Relaxed structures: TiVMoCo

In TiVMoCo, one Co atom in 8 was replaced by Fe or Au. All runs used one cell of 32 atoms, in which the atoms and the lattice relaxed.

TiVMoCo (P4mm), relaxed in r2SCAN+rVV10:
{"group": "P4mm", "cell": {"a": 3.02, "c": 5.956}, "sites": [["Co", "1b", 0.5, 0.5, 0.7554], ["Mo", "1b", 0.5, 0.5, 0.2721], ["Ti", "1a", 0, 0, 0.9997], ["V", "1a", 0, 0, 0.5124]]}

TiVMoCo (P4mm), relaxed in HSE06:
{"group": "P4mm", "cell": {"a": 3.018, "c": 5.977}, "sites": [["Co", "1b", 0.5, 0.5, 0.7563], ["Mo", "1b", 0.5, 0.5, 0.2736], ["Ti", "1a", 0, 0, 0.002], ["V", "1a", 0, 0, 0.5076]]}

TiVMoCo (P4mm), relaxed in HISS:
{"group": "P4mm", "cell": {"a": 3.01, "c": 5.976}, "sites": [["Co", "1b", 0.5, 0.5, 0.7557], ["Mo", "1b", 0.5, 0.5, 0.2741], ["Ti", "1a", 0, 0, 0.0022], ["V", "1a", 0, 0, 0.5074]]}

Fe substituting for Co in TiVMoCo (P4mm), 1 in 8, spin-polarized, relaxed in r2SCAN (doubtful):
{"group": "I4mm", "cell": {"a": 8.62, "c": 11.978}, "sites": [["Co", "2a", 0, 0, 0.3765], ["Co", "4b", 0, 0.5, 0.3768], ["Co", "8c", 0.2499, 0.2499, 0.877], ["Fe", "2a", 0, 0, 0.8752], ["Mo", "2a", 0, 0, 0.1359], ["Mo", "2a", 0, 0, 0.6343], ["Mo", "4b", 0, 0.5, 0.1363], ["Mo", "8c", 0.2499, 0.2499, 0.6361], ["Ti", "8d", 0, 0.2499, 0.5005], ["Ti", "8d", 0, 0.2503, 0.0012], ["V", "8d", 0, 0.2483, 0.7565], ["V", "8d", 0, 0.2504, 0.2562]]}

Fe substituting for Co in TiVMoCo (P4mm), 1 in 8, spin-polarized, relaxed in PBEsol:
{"group": "I4mm", "cell": {"a": 8.509, "c": 11.857}, "sites": [["Co", "2a", 0, 0, 0.3775], ["Co", "4b", 0, 0.5, 0.3778], ["Co", "8c", 0.2487, 0.2487, 0.8779], ["Fe", "2a", 0, 0, 0.8766], ["Mo", "2a", 0, 0, 0.1364], ["Mo", "2a", 0, 0, 0.6335], ["Mo", "4b", 0, 0.5, 0.1361], ["Mo", "8c", 0.2499, 0.2499, 0.6358], ["Ti", "8d", 0, 0.2496, 0.0004], ["Ti", "8d", 0, 0.2504, 0.4997], ["V", "8d", 0, 0.2475, 0.7565], ["V", "8d", 0, 0.2507, 0.2563]]}

Fe substituting for Co in TiVMoCo (P4mm), 1 in 8, spin-polarized, relaxed in r2SCAN+rVV10 (doubtful):
{"group": "I4mm", "cell": {"a": 8.594, "c": 11.94}, "sites": [["Co", "2a", 0, 0, 0.3765], ["Co", "4b", 0, 0.5, 0.3768], ["Co", "8c", 0.25, 0.25, 0.877], ["Fe", "2a", 0, 0, 0.8753], ["Mo", "2a", 0, 0, 0.1359], ["Mo", "2a", 0, 0, 0.6343], ["Mo", "4b", 0, 0.5, 0.1362], ["Mo", "8c", 0.2499, 0.2499, 0.636], ["Ti", "8d", 0, 0.25, 0.5004], ["Ti", "8d", 0, 0.2502, 0.0009], ["V", "8d", 0, 0.2483, 0.7567], ["V", "8d", 0, 0.2504, 0.2564]]}

Au substituting for Co in TiVMoCo (P4mm), 1 in 8, relaxed in r2SCAN:
{"group": "I4mm", "cell": {"a": 8.639, "c": 11.954}, "sites": [["Au", "2a", 0, 0, 0.8789], ["Co", "2a", 0, 0, 0.3776], ["Co", "4b", 0, 0.5, 0.3777], ["Co", "8c", 0.2422, 0.2422, 0.3775], ["Mo", "2a", 0, 0, 0.136], ["Mo", "2a", 0, 0, 0.6364], ["Mo", "4b", 0, 0.5, 0.1358], ["Mo", "8c", 0.25, 0.25, 0.636], ["Ti", "8d", 0, 0.2482, 0.5], ["Ti", "8d", 0, 0.2576, 0.0025], ["V", "8d", 0, 0.2472, 0.2563], ["V", "8d", 0, 0.259, 0.7532]]}

Au substituting for Co in TiVMoCo (P4mm), 1 in 8, relaxed in PBEsol:
{"group": "I4mm", "cell": {"a": 8.588, "c": 11.844}, "sites": [["Au", "2a", 0, 0, 0.8788], ["Co", "2a", 0, 0, 0.3776], ["Co", "4b", 0, 0.5, 0.378], ["Co", "8c", 0.2429, 0.2429, 0.3779], ["Mo", "2a", 0, 0, 0.1353], ["Mo", "2a", 0, 0, 0.6362], ["Mo", "4b", 0, 0.5, 0.1354], ["Mo", "8c", 0.2499, 0.2499, 0.6357], ["Ti", "8d", 0, 0.2483, 0.5], ["Ti", "8d", 0, 0.2578, 0.0025], ["V", "8d", 0, 0.2472, 0.2564], ["V", "8d", 0, 0.2596, 0.7534]]}

Au substituting for Co in TiVMoCo (P4mm), 1 in 8, relaxed in r2SCAN+rVV10:
{"group": "I4mm", "cell": {"a": 8.616, "c": 11.921}, "sites": [["Au", "2a", 0, 0, 0.8789], ["Co", "2a", 0, 0, 0.3776], ["Co", "4b", 0, 0.5, 0.3777], ["Co", "8c", 0.2424, 0.2424, 0.3775], ["Mo", "2a", 0, 0, 0.1358], ["Mo", "2a", 0, 0, 0.6364], ["Mo", "4b", 0, 0.5, 0.1357], ["Mo", "8c", 0.25, 0.25, 0.636], ["Ti", "8d", 0, 0.2482, 0.5], ["Ti", "8d", 0, 0.2576, 0.0023], ["V", "8d", 0, 0.2473, 0.2564], ["V", "8d", 0, 0.259, 0.7535]]}

Au substituting for Co in TiVMoCo (P4mm), 1 in 8, relaxed in HSE06:
{"group": "I4mm", "cell": {"a": 8.607, "c": 11.963}, "sites": [["Au", "2a", 0, 0, 0.8796], ["Co", "2a", 0, 0, 0.378], ["Co", "4b", 0, 0.5, 0.378], ["Co", "8c", 0.2419, 0.2419, 0.3779], ["Mo", "2a", 0, 0, 0.1368], ["Mo", "2a", 0, 0, 0.6372], ["Mo", "4b", 0, 0.5, 0.1363], ["Mo", "8c", 0.2497, 0.2497, 0.1367], ["Ti", "8d", 0, 0.2473, 0.5009], ["Ti", "8d", 0, 0.2571, 0.0031], ["V", "8d", 0, 0.2464, 0.2542], ["V", "8d", 0, 0.2574, 0.7516]]}

Au substituting for Co in TiVMoCo (P4mm), 1 in 8, relaxed in HISS:
{"group": "I4mm", "cell": {"a": 8.587, "c": 11.961}, "sites": [["Au", "2a", 0, 0, 0.8796], ["Co", "2a", 0, 0, 0.3778], ["Co", "4b", 0, 0.5, 0.3771], ["Co", "8c", 0.2418, 0.2418, 0.3778], ["Mo", "2a", 0, 0, 0.1374], ["Mo", "2a", 0, 0, 0.6376], ["Mo", "4b", 0, 0.5, 0.1363], ["Mo", "8c", 0.2494, 0.2494, 0.137], ["Ti", "8d", 0, 0.2471, 0.5008], ["Ti", "8d", 0, 0.2568, 0.003], ["V", "8d", 0, 0.2461, 0.2546], ["V", "8d", 0, 0.2571, 0.7516]]}
